Relaxed structures: Nb2MoCrN4

One point defect at a time was put into Nb2MoCrN4: Cr-on-Nb antisite; N interstitial. The perfect cell has 32 atoms. Its lattice was held, and the atoms relaxed.

Nb2MoCrN4 (C2/m), spin-polarized, relaxed in r2SCAN:
{"group": "C2/m", "cell": {"a": 5.026, "b": 2.927, "c": 11.073, "beta": 90.15}, "sites": [["Cr", "2c", 0, 0, 0.5], ["Mo", "2a", 0, 0, 0], ["N", "4i", 0.1638, 0.5, 0.6127], ["N", "4i", 0.1654, 0.5, 0.8707], ["Nb", "4i", 0.0014, 0, 0.2568]]}

Nb2MoCrN4 (C2/m), spin-polarized, relaxed in PBEsol:
{"group": "C2/m", "cell": {"a": 4.968, "b": 2.899, "c": 11.007, "beta": 90.08}, "sites": [["Cr", "2c", 0, 0, 0.5], ["Mo", "2a", 0, 0, 0], ["N", "4i", 0.164, 0.5, 0.6123], ["N", "4i", 0.1655, 0.5, 0.8708], ["Nb", "4i", 0.0008, 0, 0.258]]}

Nb2MoCrN4 (C2/m), spin-polarized, relaxed in r2SCAN+rVV10:
{"group": "C2/m", "cell": {"a": 5.014, "b": 2.92, "c": 11.059, "beta": 90.14}, "sites": [["Cr", "2c", 0, 0, 0.5], ["Mo", "2a", 0, 0, 0], ["N", "4i", 0.1638, 0.5, 0.6126], ["N", "4i", 0.1654, 0.5, 0.8707], ["Nb", "4i", 0.0013, 0, 0.2568]]}

A neutral Cr-on-Nb antisite in Nb2MoCrN4 (C2/m), 32-atom cell, spin-polarized, relaxed in r2SCAN (doubtful):
32
Lattice="-2.9267 5.0264 -0.0067 -2.9267 -5.0264 0.0067 2.9267 -0.0149 11.0727" pbc="T T T"
Mo -4.351 -2.401 0.011
Mo -1.502 -2.401 0.011
Mo -2.927 -0.095 0.014
Mo -2.927 4.907 0.033
N -2.927 -3.375 1.448
N -2.927 1.69 1.404
N -4.409 -0.811 1.504
N -1.444 -0.811 1.504
Nb -1.474 -2.511 2.845
Nb -2.927 0.002 2.848
Cr 0 0.023 2.832
Nb -1.453 2.516 2.838
N 0 1.656 4.225
N -1.473 4.2 4.244
N -1.454 -0.826 4.25
N -2.927 1.685 4.267
Cr -1.458 -2.524 5.53
Cr -2.927 -0.011 5.534
Cr 0 -0.014 5.479
Cr -1.469 2.503 5.523
N -1.463 -4.214 6.785
N -2.927 -1.7 6.781
N 0 -1.701 6.774
N -1.464 0.812 6.778
Nb -1.465 -2.54 8.231
Nb -2.927 -0.014 8.24
Nb 0 -0.011 8.222
Nb -1.462 2.487 8.224
N 0 -1.687 9.618
N 0 3.322 9.639
N -1.468 0.817 9.692
N 1.468 0.817 9.692

A neutral Cr-on-Nb antisite in Nb2MoCrN4 (C2/m), 32-atom cell, spin-polarized, relaxed in PBEsol:
32
Lattice="-2.8987 4.9683 -0.0034 -2.8987 -4.9683 0.0034 2.8987 -0.0075 11.0068" pbc="T T T"
Mo -4.347 -2.416 0.012
Mo -1.45 -2.416 0.012
Mo -2.899 -0.061 0.016
Mo -2.899 4.898 0.039
N -2.899 1.663 1.418
N -2.899 -3.335 1.452
N -4.374 -0.805 1.488
N -1.424 -0.805 1.488
Nb -1.455 -2.486 2.84
Nb -2.899 -0.001 2.843
Cr 0 0.006 2.83
Nb -1.443 2.483 2.837
N -1.428 -0.808 4.221
N 0 1.634 4.211
N -2.899 1.664 4.249
N -1.471 4.16 4.218
Cr 0 -0.013 5.449
Cr -1.443 -2.486 5.494
Cr -2.899 -0.01 5.493
Cr -1.455 2.483 5.491
N -1.449 -4.156 6.734
N -2.899 -1.672 6.733
N 0 -1.673 6.728
N -1.45 0.812 6.731
Nb -1.45 -2.498 8.168
Nb -2.899 -0.004 8.174
Nb 0 -0.004 8.162
Nb -1.449 2.47 8.165
N 0 -1.667 9.578
N -1.451 0.817 9.62
N 1.451 0.817 9.62
N 0 3.302 9.581

A neutral Cr-on-Nb antisite in Nb2MoCrN4 (C2/m), 32-atom cell, spin-polarized, relaxed in r2SCAN+rVV10 (doubtful):
32
Lattice="-2.9204 5.0144 -0.0063 -2.9204 -5.0144 0.0063 2.9204 -0.014 11.0588" pbc="T T T"
Mo -4.345 -2.399 0.011
Mo -1.496 -2.399 0.011
Mo -2.92 -0.093 0.015
Mo -2.92 4.899 0.035
N -2.92 -3.368 1.448
N -2.92 1.684 1.403
N -4.402 -0.809 1.504
N -1.439 -0.809 1.504
Nb -1.47 -2.506 2.842
Nb -2.92 0.001 2.845
Cr 0 0.018 2.831
Nb -1.451 2.509 2.836
N -1.448 -0.822 4.243
N 0 1.652 4.221
N -1.472 4.192 4.237
N -2.92 1.681 4.264
Cr -1.455 -2.518 5.523
Cr -2.92 -0.009 5.526
Cr 0 -0.01 5.474
Cr -1.465 2.497 5.517
N -1.46 -4.203 6.773
N -2.92 -1.695 6.769
N 0 -1.695 6.762
N -1.461 0.812 6.767
Nb -1.462 -2.532 8.219
Nb -2.92 -0.012 8.228
Nb 0 -0.01 8.211
Nb -1.459 2.482 8.213
N 0 -1.683 9.606
N 0 3.315 9.626
N -1.465 0.817 9.679
N 1.465 0.817 9.679

A neutral N interstitial in Nb2MoCrN4 (C2/m), 32-atom cell, spin-polarized, relaxed in r2SCAN:
33
Lattice="-2.9267 5.0264 -0.0067 -2.9267 -5.0264 0.0067 2.9267 -0.0149 11.0727" pbc="T T T"
N -1.463 -0.854 0.57
N -2.919 -3.373 1.403
N -2.933 1.653 1.396
N -4.389 -0.82 1.452
N -1.463 -0.857 1.884
Nb -1.463 2.493 2.828
Nb -1.463 -2.561 2.922
Nb -2.95 -0.001 2.918
Nb 0.025 -0.001 2.918
N -1.463 -0.843 4.35
N -2.917 1.673 4.321
N -0.008 1.673 4.321
N -1.463 4.17 4.32
Cr -1.463 -2.543 5.545
Cr -2.926 -0.022 5.538
Cr 0.001 -0.022 5.538
Cr -1.463 2.49 5.509
N -1.463 -4.224 6.769
N -2.925 -1.714 6.763
N 0 -1.714 6.763
N -1.463 0.801 6.757
Nb -1.463 -2.545 8.188
Nb -2.94 -0.034 8.173
Nb 0.015 -0.034 8.173
Nb -1.463 2.492 8.163
N -1.463 0.796 9.509
N -0.011 -1.719 9.581
N 1.464 0.843 9.607
N 0.012 3.307 9.574
Mo -1.463 2.27 10.949
Mo -1.463 -2.417 11.038
Mo -2.737 0.012 10.952
Mo -0.188 0.012 10.952

A neutral N interstitial in Nb2MoCrN4 (C2/m), 32-atom cell, spin-polarized, relaxed in r2SCAN+rVV10:
33
Lattice="-2.9204 5.0144 -0.0063 -2.9204 -5.0144 0.0063 2.9204 -0.014 11.0588" pbc="T T T"
N -1.459 -0.85 0.569
N -2.914 -3.365 1.401
N -2.926 1.649 1.395
N -4.38 -0.818 1.45
N -1.459 -0.855 1.881
Nb -1.459 2.487 2.826
Nb -1.459 -2.556 2.919
Nb -2.944 -0.001 2.915
Nb 0.025 -0.001 2.915
N -1.459 -0.84 4.344
N -2.911 1.669 4.317
N -0.008 1.669 4.317
N -1.459 4.16 4.316
Cr -1.459 -2.536 5.538
Cr -2.919 -0.022 5.531
Cr 0.001 -0.022 5.531
Cr -1.459 2.484 5.503
N -1.459 0.799 6.747
N -1.459 -4.213 6.758
N -2.918 -1.71 6.752
N -0.001 -1.71 6.752
Nb -1.459 -2.538 8.177
Nb -2.934 -0.034 8.162
Nb 0.015 -0.034 8.162
Nb -1.459 2.487 8.152
N -1.459 0.795 9.495
N -0.009 -1.714 9.569
N 1.461 0.84 9.597
N 0.011 3.3 9.563
Mo -2.732 0.014 10.938
Mo -0.187 0.014 10.938
Mo -1.459 2.268 10.934
Mo -1.459 -2.415 11.026
